Magnetic moments of EuPdTl (Pnma)

The starting structure is that of DyPdAl (Pnma), with Dy replaced by Eu, and Al replaced by Tl.

VASP relaxed the atoms and the lattice in PBE+U, with PBE PAW potentials (Pd, Eu, Tl_d), a 520 eV cutoff, Gaussian smearing of 0.1 eV, U = 6 eV on Eu f and 4×6×3 k-points along the computed cell's own vectors. The spins are collinear and spin–orbit coupling is left out, so no moment has an orbital part. An atom's moment is the part within a sphere round it, so the atoms' moments needn't add up to the cell's. In a test, a search of spin orders like the one below ended with antiparallel spins for three in four known antiferromagnets, and with parallel ones for seven in eight ferromagnets.

Computing times, on virtual CPUs of a shared Intel Xeon server
Method | k-points | Work | Runs | Total CPU time
PBE+U (VASP) | 4×6×3 | 1 cell of 12 atoms, relaxed | 7 | 59 h
A total includes any relaxation, mostly from another method's geometry, and further runs for band edges, spin states, other properties or references, whose cells and meshes can differ.

The PBE+U formation energy is against the pure elements, each relaxed by the same method, and has no fitted corrections. In a test on known compounds, such values lay typically 0.05 eV per atom from measured enthalpies, and over 0.18 in one case of ten. It doesn't show whether the crystal is stable against other compounds.

Property | Method and value
Net spin moment of the 12-atom cell | PBE+U gives 28.49 μB
Formation energy | PBE+U gives −0.550 eV/atom
Volume | PBE+U gives 25.69 Å³ per atom

In PBE+U the state given has parallel spins, and no gap or one of under 0.1 eV. Its spins started with sizes of 7 μB on Eu. The crystal was first relaxed from a start with parallel spins, and two other patterns of signs were then tried at that geometry. The first state is the one given. The nearest other had antiparallel spins that cancel, and lay 2 meV per atom of Eu above it. So small a difference leaves the true order open. The relaxation kept the symmetry of the atoms and their starting spins. Any distortions of under 0.02 Å were then averaged out.

The crystal is orthorhombic, Pnma (No. 62), with a = 7.594 Å, b = 4.615 Å, c = 8.796 Å. These and the sites are of the conventional cell, and the computed one has 12 atoms.

Element | Site | Position | Spin moment in PBE+U (μB)
Pd | 4c | 0.2336, 3/4, 0.1214 | −0.03
Eu | 4c | 0.0322, 1/4, 0.3155 | 6.74
Tl | 4c | 0.1528, 1/4, 0.9345 | 0.00